Relaxed structures: Mo3Ag

In Mo3Ag, every Ag atom was replaced by Cu or Pt. Each began in the structure of Mo3Ag, and the atoms and the lattice relaxed within its symmetry.

Mo3Ag (P2/m), relaxed in AM05 (VASP):
{"group": "P2/m", "cell": {"a": 2.636, "b": 4.431, "c": 5.474, "beta": 102.81}, "sites": [["Ag", "1g", 0.5, 0, 0.5], ["Mo", "1a", 0, 0, 0], ["Mo", "2n", 0.2317, 0.5, 0.7629]]}

Mo3Ag (P2/m), relaxed in MS-PBEl (VASP):
{"group": "P2/m", "cell": {"a": 2.661, "b": 4.472, "c": 5.484, "beta": 102.3}, "sites": [["Ag", "1g", 0.5, 0, 0.5], ["Mo", "1a", 0, 0, 0], ["Mo", "2n", 0.2363, 0.5, 0.7642]]}

Mo3Ag (P2/m), relaxed in r2SCAN+SOC (our DFT code):
{"group": "P2/m", "cell": {"a": 2.657, "b": 4.488, "c": 5.49, "beta": 102.1}, "sites": [["Ag", "1g", 0.5, 0, 0.5], ["Mo", "1a", 0, 0, 0], ["Mo", "2n", 0.2389, 0.5, 0.7646]]}

Mo3Ag (P2/m), relaxed in HSE06 (our DFT code):
{"group": "P2/m", "cell": {"a": 2.65, "b": 4.482, "c": 5.482, "beta": 102.15}, "sites": [["Ag", "1g", 0.5, 0, 0.5], ["Mo", "1a", 0, 0, 0], ["Mo", "2n", 0.2479, 0.5, 0.7714]]}

Mo3Ag (P2/m), relaxed in HSE12s (our DFT code):
{"group": "P2/m", "cell": {"a": 2.646, "b": 4.478, "c": 5.475, "beta": 102.05}, "sites": [["Ag", "1g", 0.5, 0, 0.5], ["Mo", "1a", 0, 0, 0], ["Mo", "2n", 0.2485, 0.5, 0.772]]}

Mo3Ag (P2/m), relaxed in WC (SIESTA):
{"group": "P2/m", "cell": {"a": 2.651, "b": 4.458, "c": 5.486, "beta": 102.45}, "sites": [["Ag", "1g", 0.5, 0, 0.5], ["Mo", "1a", 0, 0, 0], ["Mo", "2n", 0.2302, 0.5, 0.7621]]}

Mo3Cu (P2/m), unstable to distortion according to a learned potential, relaxed in AM05 (VASP):
{"group": "P2/m", "cell": {"a": 2.6, "b": 4.391, "c": 5.15, "beta": 99.66}, "sites": [["Cu", "1g", 0.5, 0, 0.5], ["Mo", "1a", 0, 0, 0], ["Mo", "2n", 0.2446, 0.5, 0.7482]]}

Mo3Cu (P2/m), unstable to distortion according to a learned potential, relaxed in MS-PBEl (VASP):
{"group": "P2/m", "cell": {"a": 2.623, "b": 4.41, "c": 5.183, "beta": 99.71}, "sites": [["Cu", "1g", 0.5, 0, 0.5], ["Mo", "1a", 0, 0, 0], ["Mo", "2n", 0.2433, 0.5, 0.7481]]}

Mo3Cu (P2/m), unstable to distortion according to a learned potential, relaxed in r2SCAN+SOC (our DFT code):
{"group": "P2/m", "cell": {"a": 2.619, "b": 4.412, "c": 5.2, "beta": 99.78}, "sites": [["Cu", "1g", 0.5, 0, 0.5], ["Mo", "1a", 0, 0, 0], ["Mo", "2n", 0.239, 0.5, 0.7471]]}

Mo3Cu (P2/m), unstable to distortion according to a learned potential, relaxed in HSE06 (our DFT code):
{"group": "P2/m", "cell": {"a": 2.605, "b": 4.413, "c": 5.181, "beta": 99.49}, "sites": [["Cu", "1g", 0.5, 0, 0.5], ["Mo", "1a", 0, 0, 0], ["Mo", "2n", 0.2367, 0.5, 0.7477]]}

Mo3Cu (P2/m), unstable to distortion according to a learned potential, relaxed in HSE12s (our DFT code):
{"group": "P2/m", "cell": {"a": 2.602, "b": 4.413, "c": 5.172, "beta": 99.46}, "sites": [["Cu", "1g", 0.5, 0, 0.5], ["Mo", "1a", 0, 0, 0], ["Mo", "2n", 0.2395, 0.5, 0.7487]]}

Mo3Cu (P2/m), unstable to distortion according to a learned potential, relaxed in WC (SIESTA):
{"group": "P2/m", "cell": {"a": 2.61, "b": 4.404, "c": 5.181, "beta": 99.79}, "sites": [["Cu", "1g", 0.5, 0, 0.5], ["Mo", "1a", 0, 0, 0], ["Mo", "2n", 0.242, 0.5, 0.7476]]}

Mo3Pt (P2/m), relaxed in r2SCAN (our DFT code):
{"group": "P2/m", "cell": {"a": 2.676, "b": 4.205, "c": 5.575, "beta": 98.4}, "sites": [["Mo", "1a", 0, 0, 0], ["Mo", "2n", 0.4164, 0.5, 0.2463], ["Pt", "1c", 0, 0, 0.5]]}

Mo3Pt (P2/m), relaxed in PBEsol (our DFT code):
{"group": "P2/m", "cell": {"a": 2.664, "b": 4.157, "c": 5.551, "beta": 97.43}, "sites": [["Mo", "1a", 0, 0, 0], ["Mo", "2n", 0.4159, 0.5, 0.2466], ["Pt", "1c", 0, 0, 0.5]]}

Mo3Pt (P2/m), relaxed in r2SCAN+SOC (our DFT code):
{"group": "P2/m", "cell": {"a": 2.677, "b": 4.204, "c": 5.573, "beta": 98.48}, "sites": [["Mo", "1a", 0, 0, 0], ["Mo", "2n", 0.4177, 0.5, 0.2464], ["Pt", "1c", 0, 0, 0.5]]}

Mo3Pt (P2/m), relaxed in HSE06 (our DFT code):
{"group": "P2/m", "cell": {"a": 2.654, "b": 4.223, "c": 5.537, "beta": 99.59}, "sites": [["Mo", "1a", 0, 0, 0], ["Mo", "2n", 0.4135, 0.5, 0.2453], ["Pt", "1c", 0, 0, 0.5]]}

Mo3Pt (P2/m), relaxed in HSE12s (our DFT code):
{"group": "P2/m", "cell": {"a": 2.645, "b": 4.266, "c": 5.519, "beta": 102.41}, "sites": [["Mo", "1a", 0, 0, 0], ["Mo", "2n", 0.4308, 0.5, 0.2465], ["Pt", "1c", 0, 0, 0.5]]}

Mo3Cu (P2/m), held on the lattice of Mo3Ag, relaxed in r2SCAN (our DFT code):
{"group": "P2/m", "cell": {"a": 2.657, "b": 4.487, "c": 5.493, "beta": 102.15}, "sites": [["Cu", "1g", 0.5, 0, 0.5], ["Mo", "1a", 0, 0, 0], ["Mo", "2n", 0.2271, 0.5, 0.7469]]}

Mo3Cu (P2/m), held on the lattice of Mo3Ag, relaxed in PBEsol (our DFT code):
{"group": "P2/m", "cell": {"a": 2.64, "b": 4.428, "c": 5.499, "beta": 103.11}, "sites": [["Cu", "1g", 0.5, 0, 0.5], ["Mo", "1a", 0, 0, 0], ["Mo", "2n", 0.2266, 0.5, 0.7478]]}

Mo3Cu (P2/m), held on the lattice of Mo3Ag, relaxed in r2SCAN+SOC (our DFT code):
{"group": "P2/m", "cell": {"a": 2.657, "b": 4.489, "c": 5.488, "beta": 102.07}, "sites": [["Cu", "1g", 0.5, 0, 0.5], ["Mo", "1a", 0, 0, 0], ["Mo", "2n", 0.2274, 0.5, 0.7469]]}

Mo3Cu (P2/m), held on the lattice of Mo3Ag, relaxed in HSE06 (our DFT code):
{"group": "P2/m", "cell": {"a": 2.651, "b": 4.485, "c": 5.476, "beta": 102.06}, "sites": [["Cu", "1g", 0.5, 0, 0.5], ["Mo", "1a", 0, 0, 0], ["Mo", "2n", 0.2276, 0.5, 0.7496]]}

Mo3Cu (P2/m), held on the lattice of Mo3Ag, relaxed in HSE12s (our DFT code):
{"group": "P2/m", "cell": {"a": 2.647, "b": 4.479, "c": 5.473, "beta": 102.04}, "sites": [["Cu", "1g", 0.5, 0, 0.5], ["Mo", "1a", 0, 0, 0], ["Mo", "2n", 0.2313, 0.5, 0.7518]]}
